Trigonal LiTaSe3 from first principles

This crystal was derived from LiNbO3 (R-3c) by replacing O by Se, then replacing Nb by Ta.

How was it computed?
We optimised the atoms and lattice with plane-wave r2SCAN in VASP, keeping the symmetry. For comparison we relaxed it with PBEsol (VASP) and the machine-learned potential PET-OMAD-S.

Computing times, on virtual CPUs of a shared server
Method | k-points | One run
r2SCAN (VASP) | 6×6×6 | 5 min on 2 CPUs
PBEsol (VASP) | 6×6×6 | 3.1 min on 1 CPU
revTPSS (VASP) | 6×6×6 | 6.1 min on 1 CPU
PET-OMAD-S | n/a | under 1 s on 1 CPU
One run is the wall time to compute the 10-atom cell from scratch, at fixed geometry with those k-points, plus any analysis of its bands, orbitals and charges, which differs between methods.

A machine-learned potential finds that this structure, once disturbed, distorts and gains at least 55 meV per atom. The density of states is a broadened average over interpolated bands, and can be 20% or more from the value at the Fermi level itself. The orbitals' densities at the program's own Fermi level add up to more than the r2SCAN density of states. Two such values in three are over 10% too low, and some by half.

Where are the atoms?
The crystal is trigonal (R-3c). Its primitive cell in extended XYZ format, in Å:
10
Lattice="0 -3.8922 5.7069 3.3708 1.9461 5.7069 -3.3708 1.9461 5.7069" pbc="T T T"
Li 0 0 12.841
Li 0 0 4.28
Se 2.112 -0.234 9.987
Se -1.259 -1.712 9.987
Se -2.112 0.234 7.134
Se 0.854 -1.946 7.134
Se 1.259 1.712 7.134
Se -0.854 1.946 9.987
Ta 0 0 0
Ta 0 0 8.56

What does the calculation predict?
Formation energy (eV/atom): r2SCAN gives −0.875, PBEsol gives −0.710, PET-OMAD-S gives −0.709
Volume per atom (Å³): r2SCAN gives 22.46, PBEsol gives 21.98, PET-OMAD-S gives 21.90
Density of states at E_F (states/eV per atom): r2SCAN gives 0.05, PBEsol gives 0.12

It has no band gap in r2SCAN, and the states at the Fermi level are mainly Ta d and Se p.

What is known of its stability?
At 0 K, PET-OMAD-S finds it unstable against strain.